Relaxed structures: Fe4Co3Pd

Films of Fe4Co3Pd with (100) faces were cut to different thicknesses. Each has the bulk's composition, and bare surfaces. Indices refer to the conventional cell of the ordered crystal (I4/mmm). On the cubic axes of the simpler crystal in which Co and Pd aren't told apart, (100) is of the type {110}. The in-plane lattice was held at the bulk's, and all atoms relaxed.

The (100) surface of Fe4Co3Pd (I4/mmm), 3.8 Å film, spin-polarized, relaxed in PBEsol:
16
Lattice="3.8287 0 0 -0.0001 12.6352 0 0 0 14.9176" pbc="T T F"
Pd 1.915 6.318 6.069
Fe 0 4.443 6.336
Fe 0 8.192 6.336
Co 1.915 3.01 6.604
Co 1.915 9.625 6.604
Fe 0 1.487 6.755
Fe 0 11.148 6.755
Co 1.915 0 7.06
Co 0 6.318 7.858
Fe 1.915 4.831 8.163
Fe 1.915 7.804 8.163
Co 0 3.307 8.314
Co 0 9.328 8.314
Fe 1.915 1.875 8.581
Fe 1.915 10.76 8.581
Pd 0 0 8.848

The (100) surface of Fe4Co3Pd (I4/mmm), 3.8 Å film, spin-polarized, relaxed in r2SCAN:
16
Lattice="4.0538 0 0 -0.0001 11.7866 0 0 0 14.9176" pbc="T T F"
Pd 2.027 5.893 6.195
Fe 0 4.187 6.326
Fe 0 7.6 6.326
Fe 0 1.411 6.594
Co 2.027 2.84 6.576
Co 2.027 8.946 6.576
Fe 0 10.375 6.594
Co 2.027 0 6.891
Co 0 5.893 8.027
Co 0 3.053 8.341
Fe 2.027 4.482 8.323
Fe 2.027 7.304 8.323
Co 0 8.734 8.341
Fe 2.027 1.707 8.591
Fe 2.027 10.08 8.591
Pd 0 0 8.723

The (100) surface of Fe4Co3Pd (I4/mmm), 5.8 Å film, spin-polarized, relaxed in PBEsol:
24
Lattice="3.8287 0 0 -0.0001 12.6352 0 0 0 16.8352" pbc="T T F"
Fe 0 1.537 6.337
Fe 0 11.098 6.337
Pd 1.915 6.318 6.538
Co 1.915 0 6.568
Co 1.915 3.008 6.57
Co 1.915 9.627 6.57
Fe 0 4.486 6.73
Fe 0 8.149 6.73
Pd 0 0 8.418
Fe 1.915 1.592 8.418
Co 0 2.875 8.418
Fe 1.915 4.576 8.418
Co 0 6.318 8.418
Fe 1.915 8.059 8.418
Co 0 9.76 8.418
Fe 1.915 11.043 8.418
Fe 0 4.486 10.106
Fe 0 8.149 10.106
Co 1.915 0 10.268
Co 1.915 3.008 10.266
Pd 1.915 6.318 10.298
Co 1.915 9.627 10.266
Fe 0 1.537 10.498
Fe 0 11.098 10.498

The (100) surface of Fe4Co3Pd (I4/mmm), 5.8 Å film, spin-polarized, relaxed in r2SCAN:
24
Lattice="4.0538 0 0 -0.0001 11.7866 0 0 0 16.8352" pbc="T T F"
Fe 0 1.531 6.332
Fe 0 10.255 6.332
Fe 0 4.283 6.4
Pd 2.027 5.893 6.42
Fe 0 7.503 6.4
Co 2.027 0 6.516
Co 2.027 2.923 6.511
Co 2.027 8.863 6.511
Pd 0 0 8.418
Fe 2.027 1.537 8.418
Co 0 2.92 8.418
Fe 2.027 4.349 8.418
Co 0 5.893 8.418
Fe 2.027 7.438 8.418
Co 0 8.866 8.418
Fe 2.027 10.249 8.418
Co 2.027 0 10.32
Co 2.027 2.923 10.324
Co 2.027 8.863 10.324
Fe 0 4.283 10.435
Pd 2.027 5.893 10.415
Fe 0 7.503 10.435
Fe 0 1.531 10.503
Fe 0 10.255 10.503

The (100) surface of Fe4Co3Pd (I4/mmm), 7.7 Å film, spin-polarized, relaxed in PBEsol:
32
Lattice="3.8287 0 0 -0.0001 12.6352 0 0 0 18.7527" pbc="T T F"
Pd 1.915 6.318 6.315
Fe 0.001 1.423 6.541
Fe 0.001 4.357 6.549
Fe 0 8.278 6.549
Fe 0 11.212 6.541
Co 1.915 2.829 6.62
Co 1.915 9.806 6.62
Co 1.915 0 6.853
Co 0.001 6.318 8.135
Fe 1.915 4.595 8.175
Fe 1.915 8.04 8.175
Co 0.001 2.976 8.432
Co 0 9.659 8.432
Pd 0.001 0 8.706
Fe 1.915 1.637 8.664
Fe 1.915 10.998 8.664
Pd 1.915 6.318 10.046
Fe 0.001 4.68 10.089
Fe 0.001 7.955 10.089
Co 1.915 3.341 10.321
Co 1.915 9.294 10.321
Co 1.915 0 10.618
Fe 0.001 1.723 10.578
Fe 0 10.913 10.578
Co 0.001 6.318 11.9
Co 0.001 3.489 12.133
Co 0.001 9.146 12.133
Fe 1.915 1.96 12.203
Fe 1.915 4.894 12.211
Fe 1.915 7.741 12.211
Fe 1.915 10.675 12.203
Pd 0.001 0 12.437

The (100) surface of Fe4Co3Pd (I4/mmm), 7.7 Å film, spin-polarized, relaxed in r2SCAN:
32
Lattice="4.0538 0 0 -0.0001 11.7866 0 0 0 18.7527" pbc="T T F"
Fe 0.001 1.482 6.291
Fe 0.001 4.254 6.317
Pd 2.027 5.893 6.302
Fe 0.001 7.533 6.317
Fe 0.001 10.305 6.291
Co 2.027 0 6.548
Co 2.027 2.889 6.452
Co 2.027 8.897 6.452
Fe 2.027 4.346 8.286
Co 0.001 5.893 8.306
Fe 2.027 7.441 8.286
Pd 0.001 0 8.431
Fe 2.027 1.544 8.393
Co 0.001 2.92 8.362
Co 0.001 8.866 8.362
Fe 2.027 10.242 8.393
Pd 2.027 5.893 10.321
Co 2.027 0 10.447
Co 2.027 2.973 10.391
Fe 0.001 4.349 10.36
Fe 0.001 7.437 10.36
Co 2.027 8.814 10.391
Fe 0.001 1.548 10.466
Fe 0.001 10.239 10.466
Co 0.001 5.893 12.204
Co 0.001 3.004 12.301
Co 0.001 8.782 12.301
Fe 2.027 1.639 12.435
Fe 2.027 10.147 12.435
Pd 0.001 0 12.45
Fe 2.027 4.411 12.462
Fe 2.027 7.375 12.462

The (100) surface of Fe4Co3Pd (I4/mmm), 9.6 Å film, spin-polarized, relaxed in PBEsol:
40
Lattice="3.8287 0 0 -0.0001 12.6352 0 0 0 20.6702" pbc="T T F"
Pd 1.915 6.318 6.444
Fe 0.001 1.659 6.496
Fe 0.001 4.551 6.504
Fe 0.001 8.084 6.504
Fe 0.001 10.976 6.496
Co 1.915 3.12 6.556
Co 1.915 9.515 6.556
Co 1.915 0 6.674
Fe 1.915 1.692 8.419
Co 0.001 3.186 8.41
Fe 1.915 4.663 8.377
Co 0.001 6.318 8.395
Fe 1.915 7.973 8.377
Co 0.001 9.449 8.41
Fe 1.915 10.943 8.419
Pd 0.001 0 8.465
Co 1.915 0 10.335
Fe 0.001 1.708 10.335
Co 1.915 3.175 10.335
Fe 0.001 4.643 10.335
Pd 1.915 6.318 10.335
Fe 0.001 7.992 10.335
Co 1.915 9.461 10.335
Fe 0.001 10.927 10.335
Pd 0.001 0 12.205
Fe 1.915 1.692 12.251
Co 0.001 3.186 12.26
Fe 1.915 4.663 12.293
Co 0.001 6.318 12.275
Fe 1.915 7.973 12.293
Co 0.001 9.449 12.26
Fe 1.915 10.943 12.251
Co 1.915 0 13.996
Co 1.915 3.12 14.114
Co 1.915 9.515 14.114
Fe 0.001 1.659 14.175
Fe 0.001 4.551 14.167
Pd 1.915 6.318 14.226
Fe 0.001 8.084 14.167
Fe 0.001 10.976 14.175

The (100) surface of Fe4Co3Pd (I4/mmm), 9.6 Å film, spin-polarized, relaxed in r2SCAN:
40
Lattice="4.0538 0 0 -0.0001 11.7866 0 0 0 20.6702" pbc="T T F"
Fe 0.001 1.518 6.224
Fe 0.001 10.269 6.224
Fe 0.001 4.286 6.275
Pd 2.028 5.893 6.272
Fe 0.001 7.501 6.275
Co 2.028 2.919 6.402
Co 2.028 8.868 6.402
Co 2.028 0 6.459
Pd 0.001 0 8.327
Fe 2.028 1.546 8.307
Co 0.001 2.94 8.309
Fe 2.028 4.357 8.265
Co 0.001 5.893 8.303
Fe 2.028 7.43 8.265
Co 0.001 8.846 8.309
Fe 2.028 10.24 8.307
Co 2.028 0 10.335
Fe 0.001 1.556 10.335
Co 2.028 2.956 10.335
Fe 0.001 4.344 10.335
Pd 2.028 5.893 10.335
Fe 0.001 7.442 10.335
Co 2.028 8.83 10.335
Fe 0.001 10.231 10.335
Pd 0.001 0 12.344
Fe 2.028 1.546 12.363
Co 0.001 2.94 12.362
Fe 2.028 4.357 12.405
Co 0.001 5.893 12.367
Fe 2.028 7.43 12.405
Co 0.001 8.846 12.362
Fe 2.028 10.24 12.363
Co 2.028 0 14.211
Co 2.028 2.919 14.268
Co 2.028 8.868 14.268
Fe 0.001 1.518 14.446
Fe 0.001 4.286 14.395
Pd 2.028 5.893 14.398
Fe 0.001 7.501 14.395
Fe 0.001 10.269 14.446
